Relaxed structures: Fe3Co

Films of Fe3Co with (010) faces were cut to different thicknesses. Each has the bulk's composition, and bare surfaces. Indices refer to the conventional cell of the ordered crystal (Cmmm). On the cubic axes of the simpler crystal in which Fe and Co aren't told apart, (010) is of the type {110}. The in-plane lattice was held at the bulk's, and all atoms relaxed.

The (010) surface of Fe3Co (Cmmm), 6.0 Å film, spin-polarized, relaxed in PBE (GPAW):
12
Lattice="8.0735 0 0 0 2.8468 0 0 0 17.0291" pbc="T T F"
Fe 2.051 0 6.478
Fe 6.023 0 6.478
Fe 0 1.423 6.504
Co 4.037 1.423 6.591
Fe 0 0 8.515
Co 4.037 0 8.515
Fe 2.028 1.423 8.515
Fe 6.046 1.423 8.515
Co 4.037 1.423 10.438
Fe 0 1.423 10.525
Fe 2.051 0 10.551
Fe 6.023 0 10.551
